Relaxed structures: TaPt2SSe5

In TaPt2SSe5, every Ta atom was replaced by V or Re. Each began in the structure of TaPt2SSe5, and the atoms and the lattice relaxed within its symmetry.

TaPt2SSe5 (P3m1), relaxed in LDA (VASP):
{"group": "P3m1", "cell": {"a": 3.607, "c": 15.848}, "sites": [["Pt", "1a", 0, 0, 0.3517], ["Pt", "1a", 0, 0, 0.6493], ["S", "1b", "1/3", "2/3", 0.4264], ["Se", "1b", "1/3", "2/3", 0.1008], ["Se", "1b", "1/3", "2/3", 0.7344], ["Se", "1c", "2/3", "1/3", 0.2677], ["Se", "1c", "2/3", "1/3", 0.5654], ["Se", "1c", "2/3", "1/3", 0.9027], ["Ta", "1a", 0, 0, 0.0016]]}

TaPt2SSe5 (P3m1), relaxed in BEEF-vdW (VASP) (doubtful: it relaxed to a cell whose proportions differ from the given one's by over 8%):
{"group": "P3m1", "cell": {"a": 3.653, "c": 18.927}, "sites": [["Pt", "1a", 0, 0, 0.3421], ["Pt", "1a", 0, 0, 0.6594], ["S", "1b", "1/3", "2/3", 0.4072], ["Se", "1b", "1/3", "2/3", 0.0854], ["Se", "1b", "1/3", "2/3", 0.7329], ["Se", "1c", "2/3", "1/3", 0.2698], ["Se", "1c", "2/3", "1/3", 0.586], ["Se", "1c", "2/3", "1/3", 0.9164], ["Ta", "1a", 0, 0, 0.0008]]}

TaPt2SSe5 (P3m1), relaxed in r2SCAN+rVV10 (our DFT code):
{"group": "P3m1", "cell": {"a": 3.615, "c": 17.162}, "sites": [["Pt", "1a", 0, 0, 0.3468], ["Pt", "1a", 0, 0, 0.6545], ["S", "1b", "1/3", "2/3", 0.4174], ["Se", "1b", "1/3", "2/3", 0.0932], ["Se", "1b", "1/3", "2/3", 0.7341], ["Se", "1c", "2/3", "1/3", 0.2683], ["Se", "1c", "2/3", "1/3", 0.5755], ["Se", "1c", "2/3", "1/3", 0.9091], ["Ta", "1a", 0, 0, 0.0011]]}

VPt2SSe5 (P3m1), spin-polarized, unstable to distortion according to a learned potential, relaxed in BEEF-vdW (VASP) (doubtful: it relaxed to a cell whose proportions differ from the given one's by over 8%):
{"group": "P3m1", "cell": {"a": 3.67, "c": 17.359}, "sites": [["Pt", "1a", 0, 0, 0.3328], ["Pt", "1a", 0, 0, 0.6691], ["S", "1b", "1/3", "2/3", 0.4034], ["Se", "1b", "1/3", "2/3", 0.084], ["Se", "1b", "1/3", "2/3", 0.7482], ["Se", "1c", "2/3", "1/3", 0.2548], ["Se", "1c", "2/3", "1/3", 0.5894], ["Se", "1c", "2/3", "1/3", 0.9176], ["V", "1a", 0, 0, 0.0008]]}

VPt2SSe5 (P3m1), spin-polarized, unstable to distortion according to a learned potential, relaxed in r2SCAN+rVV10 (our DFT code):
{"group": "P3m1", "cell": {"a": 3.637, "c": 16.045}, "sites": [["Pt", "1a", 0, 0, 0.3414], ["Pt", "1a", 0, 0, 0.6601], ["S", "1b", "1/3", "2/3", 0.4162], ["Se", "1b", "1/3", "2/3", 0.0899], ["Se", "1b", "1/3", "2/3", 0.7442], ["Se", "1c", "2/3", "1/3", 0.2584], ["Se", "1c", "2/3", "1/3", 0.5765], ["Se", "1c", "2/3", "1/3", 0.9123], ["V", "1a", 0, 0, 0.0011]]}

RePt2SSe5 (P3m1), spin-polarized, unstable to distortion according to a learned potential, relaxed in LDA (VASP):
{"group": "P3m1", "cell": {"a": 3.633, "c": 15.031}, "sites": [["Pt", "1a", 0, 0, 0.3447], ["Pt", "1a", 0, 0, 0.6567], ["Re", "1a", 0, 0, 0.0016], ["S", "1b", "1/3", "2/3", 0.4226], ["Se", "1b", "1/3", "2/3", 0.0953], ["Se", "1b", "1/3", "2/3", 0.7452], ["Se", "1c", "2/3", "1/3", 0.2571], ["Se", "1c", "2/3", "1/3", 0.569], ["Se", "1c", "2/3", "1/3", 0.9079]]}

RePt2SSe5 (P3m1), spin-polarized, unstable to distortion according to a learned potential, relaxed in BEEF-vdW (VASP) (doubtful: it relaxed to a cell whose proportions differ from the given one's by over 8%):
{"group": "P3m1", "cell": {"a": 3.669, "c": 17.717}, "sites": [["Pt", "1a", 0, 0, 0.3337], ["Pt", "1a", 0, 0, 0.6684], ["Re", "1a", 0, 0, 0.0004], ["S", "1b", "1/3", "2/3", 0.4029], ["Se", "1b", "1/3", "2/3", 0.0825], ["Se", "1b", "1/3", "2/3", 0.7461], ["Se", "1c", "2/3", "1/3", 0.2572], ["Se", "1c", "2/3", "1/3", 0.5903], ["Se", "1c", "2/3", "1/3", 0.9185]]}

RePt2SSe5 (P3m1), spin-polarized, unstable to distortion according to a learned potential, relaxed in r2SCAN+rVV10 (our DFT code) (doubtful):
{"group": "P3m1", "cell": {"a": 3.668, "c": 16.12}, "sites": [["Pt", "1a", 0, 0, 0.3447], ["Pt", "1a", 0, 0, 0.6569], ["Re", "1a", 0, 0, 0.0007], ["S", "1b", "1/3", "2/3", 0.4182], ["Se", "1b", "1/3", "2/3", 0.0901], ["Se", "1b", "1/3", "2/3", 0.7395], ["Se", "1c", "2/3", "1/3", 0.2632], ["Se", "1c", "2/3", "1/3", 0.5748], ["Se", "1c", "2/3", "1/3", 0.9118]]}

VPt2SSe5 (P3m1), held on the lattice of TaPt2SSe5, spin-polarized, relaxed in rVV10 (our DFT code):
{"group": "P3m1", "cell": {"a": 3.69, "c": 16.936}, "sites": [["Pt", "1a", 0, 0, 0.3406], ["Pt", "1a", 0, 0, 0.661], ["S", "1b", "1/3", "2/3", 0.4138], ["Se", "1b", "1/3", "2/3", 0.0871], ["Se", "1b", "1/3", "2/3", 0.7434], ["Se", "1c", "2/3", "1/3", 0.2593], ["Se", "1c", "2/3", "1/3", 0.5787], ["Se", "1c", "2/3", "1/3", 0.9152], ["V", "1a", 0, 0, 0.0011]]}

VPt2SSe5 (P3m1), held on the lattice of TaPt2SSe5, spin-polarized, relaxed in BEEF-vdW (VASP) (doubtful: it relaxed to a cell whose proportions differ from the given one's by over 8%):
{"group": "P3m1", "cell": {"a": 3.653, "c": 18.923}, "sites": [["Pt", "1a", 0, 0, 0.3385], ["Pt", "1a", 0, 0, 0.6639], ["S", "1b", "1/3", "2/3", 0.4037], ["Se", "1b", "1/3", "2/3", 0.0775], ["Se", "1b", "1/3", "2/3", 0.7374], ["Se", "1c", "2/3", "1/3", 0.2662], ["Se", "1c", "2/3", "1/3", 0.5902], ["Se", "1c", "2/3", "1/3", 0.9226], ["V", "1a", 0, 0, 0.9999]]}

VPt2SSe5 (P3m1), held on the lattice of TaPt2SSe5, spin-polarized, relaxed in r2SCAN+rVV10 (our DFT code):
{"group": "P3m1", "cell": {"a": 3.615, "c": 17.167}, "sites": [["Pt", "1a", 0, 0, 0.3379], ["Pt", "1a", 0, 0, 0.664], ["S", "1b", "1/3", "2/3", 0.4091], ["Se", "1b", "1/3", "2/3", 0.085], ["Se", "1b", "1/3", "2/3", 0.7435], ["Se", "1c", "2/3", "1/3", 0.2594], ["Se", "1c", "2/3", "1/3", 0.5843], ["Se", "1c", "2/3", "1/3", 0.9162], ["V", "1a", 0, 0, 0.0006]]}
